RbCu3SSe (P3m1)

This crystal was modelled from CsCu3SSe (P3m1) by replacing Cs by Rb.

Method
r2SCAN: meta-GGA DFT (our DFT code), gave the structure
HSE06: hybrid DFT (our DFT code), relaxed for itself
PBEsol: plane-wave DFT (our DFT code), relaxed for itself
PET-OMAD-S: machine-learned potential, relaxed for itself

Computing times, on virtual CPUs of a shared Intel Xeon server
Method | k-points | One run
r2SCAN (our DFT code) | 5×5×4 | 67 s on 1 CPU
PBEsol (our DFT code) | 5×5×4 | 44 s on 1 CPU
r2SCAN+SOC (our DFT code) | 5×5×4 | 2.2 min on 1 CPU
MS0 (VASP) | 5×5×4 | not given
HSE06 (our DFT code) | 3×3×3 | 2.7 min on 1 CPU
HSE03 (VASP) | 3×3×3 | not given
PET-OMAD-S | n/a | under 1 s on 1 CPU
One run is the wall time to compute the 6-atom cell from scratch, at fixed geometry with those k-points, plus any analysis of its bands, orbitals and charges, which differs between methods. Semilocal runs correct the energies, forces and stresses of HSE06 (our DFT code) and HSE03 (VASP) for a coarse k-mesh, and a single run's time leaves them out.

The formation energy's elemental references include the S8 molecule. The HSE06 k-mesh is coarse, which can put its gap about 0.05 eV off.

Structure
The crystal is trigonal (P3m1). Its primitive cell in fractional coordinates:
a, b, c = 5.242, 5.242, 6.571 Å; α, β, γ = 90°, 90°, 120°
S 0.6667 0.3333 0.2521
Cu 0.5001 0.4999 0.4881
Cu 0.5001 0.0002 0.4881
Cu 0.9998 0.4999 0.4881
Se 0.3333 0.6667 0.7493
Rb 0 0 0.0146

Properties
Property | r2SCAN | HSE06 | PBEsol | PET-OMAD-S
Band gap (eV) | 1.52 | 2.69 | 1.22 | n/a
Formation energy (eV/atom) | −0.565 | −0.635 | −0.427 | −0.423
Volume per atom (Å³) | 26.06 | 27.78 | 25.22 | 25.40
Mean static permittivity | 6.9 | n/a | 7.8 | n/a
Bulk modulus (GPa) | n/a | 14 | 19 | 17
Harmonic-mean electron mass (m_e) | 0.451 | 0.560 | 0.428 | n/a
Harmonic-mean hole mass (m_e) | 0.62 | 0.73 | 0.56 | n/a
Long-wavelength refractive index | 2.27 | n/a | 2.43 | n/a
Shear modulus (GPa) | n/a | 8 | 11 | 10
Debye temperature from elasticity (K) | n/a | 155 | 180 | 174

In r2SCAN the gap is indirect; the conduction edge is mainly Cu p.

Stability
At 0 K, r2SCAN finds no imaginary vibration at the zone centre.